Tetragonal Zr2PdGe from first principles

This crystal was built from Zr2PdGa (P4/mmm) by replacing Ga by Ge.

Method
The geometry is from r2SCAN (500 eV cutoff) under symmetry constraints. Values from PBEsol follow a separate relaxation.

Computing times, on virtual CPUs of a shared AMD EPYC server
Method | k-points | One run
r2SCAN | 13×13×5 | 24 s on 1 CPU
PBEsol | 13×13×5 | 14 s on 1 CPU
HSE06 | 11×11×4 | 48 s on 4 CPUs
PBEsol+DMFT (w2dynamics) | 16×16×6 | not given
One run is the wall time to compute the 4-atom cell from scratch, at fixed geometry with those k-points, plus any analysis of its bands, orbitals and charges, which differs between methods. DMFT's k-points and times are for primitive cells, which can have fewer atoms, and one run covers its bands and all the iterations of its loop.

The plasma energy is the unscreened one, from the bands' slopes on the Fermi surface, which was sampled on a fine grid of its own, and not on the k-mesh. It is not the plasmon's energy, which is shifted by transitions between bands. Among metals that have been measured, Drude fits to optical data mostly come within 10% of such values for simple and noble metals. They are up to about 40% lower for transition metals and their compounds, and lower still for strongly correlated ones. The mean over directions is a root mean square. The product ρλ of resistivity and mean free path follows from the Fermi surface alone, which was sampled on a fine grid of its own, and not on the k-mesh. It assumes one mean free path λ for all electrons, and gives neither ρ nor λ by itself. The smaller it is, the less resistivity a thin film's or wire's surfaces add. As a guide to real films it is rough: among metals that have been measured, fits to resistivity against thickness match it for some, and are larger for most, at times tenfold. The mean over directions is a harmonic one, and can be far from the value in any one direction: here the values in the basal plane and along c differ by a factor of up to 2.3.

Structure
The crystal is tetragonal (P4/mmm). Its primitive cell in POSCAR format:
Zr2PdGe
1.0
3.1171 0 0
0 3.1171 0
0 0 7.5627
Ge Zr Pd
1 2 1
Direct
0.5 0.5 0.5
0 0 0.2495
0 0 0.7505
0.5 0.5 0

Properties
Formation energy (eV/atom): r2SCAN gives −0.585, PBEsol gives −0.633
Volume per atom (Å³): r2SCAN gives 18.37, PBEsol gives 17.82
Drude plasma energy (mean over directions), in eV: r2SCAN gives 4.82, PBEsol gives 4.75
Resistivity times mean free path, ρλ (mean over directions), in 10⁻¹⁶ Ω m²: r2SCAN gives 10.1, PBEsol gives 9.7

It has no band gap in r2SCAN, and the states at the Fermi level are mainly Zr d. It has none in HSE06 either. The machine-learned potential SevenNet-l3i5 has no result, as it relaxes the crystal to another structure. Dynamical mean-field theory (PBEsol+DMFT in w2dynamics; U = 5.1 eV and J = 0.7 eV on Pd d) describes the paramagnet at 600 K. Such results depend on U and J. The paramagnet is a Fermi liquid. It has a mass enhancement of 1.0 and no large unscreened d moment.